Monoclinic MoPt3Se8 from first principles

The starting structure is that of PtSe2 (P-3m1), with 1/4 of the Pt replaced by Mo in one ordered arrangement.

We optimised the atoms and lattice with plane-wave r2SCAN+rVV10 in VASP, keeping the symmetry. We then ran the hybrid HSE06 (VASP) and BEEF-vdW (VASP) on the result. For comparison we relaxed it with rev-vdW-DF2 (VASP).

Computing times, on virtual CPUs of a shared Intel Xeon server
Method | k-points | One run
r2SCAN+rVV10 (VASP) | 8×5×8 | 4 min on 12 CPUs
rev-vdW-DF2 (VASP) | 8×5×8 | 2.2 min on 8 CPUs
BEEF-vdW (VASP) | 8×5×8 | 4.2 min on 4 CPUs
HSE06 (VASP) | 10×6×10 | 9.4 h on 16 CPUs
One run is the wall time to compute the 12-atom cell from scratch, at fixed geometry with those k-points, plus any analysis of its bands, orbitals and charges, which differs between methods. HSE06 (VASP) takes its exact exchange from every second k-point along each axis.

A machine-learned potential finds that this structure, once disturbed, distorts and gains at least 39 meV per atom. HSE06 tends to make a metal's bands too wide and its moments too large, so a GGA is often nearer to measurement. BEEF-vdW is a GGA with nonlocal correlation for dispersion forces, fitted with surface chemistry in mind. The density of states is a broadened average over interpolated bands, and can be 20% or more from the value at the Fermi level itself. A review of the runs doubts the density of states from HSE06 (VASP), as the average over energy may be far from the value at the Fermi level itself, and can even change the other way.

The crystal is monoclinic (C2/m). Its primitive cell in extended XYZ format, in Å:
12
Lattice="0 3.6473 0 -1.6866 0 6.2711 9.5336 -1.8237 6.0888" pbc="T T T"
Se 5.339 0 6.021
Se 6.774 0 10.911
Se 4.48 1.824 9.15
Se 7.67 1.824 7.803
Se 1.073 1.824 1.449
Se 2.508 1.824 6.339
Se 0.178 0 4.557
Se 3.367 0 3.21
Mo 0 0 0
Pt -0.843 1.824 3.136
Pt 3.499 0 7.746
Pt 4.348 1.824 4.614

Formation energy (eV/atom): r2SCAN+rVV10 gives −0.388, rev-vdW-DF2 gives −0.320
Volume per atom (Å³): r2SCAN+rVV10 gives 21.29, rev-vdW-DF2 gives 20.97
Density of states within 0.4 eV of E_F (states/eV per atom): r2SCAN+rVV10 gives 0.35, HSE06 gives 0.22, rev-vdW-DF2 gives 0.41, BEEF-vdW gives 0.39

It has no band gap in r2SCAN+rVV10, and the states at the Fermi level are mainly Mo d and Se p. It has none in HSE06 either. The tight-binding model GFN1-xTB has no result, as it relaxes the crystal to another structure.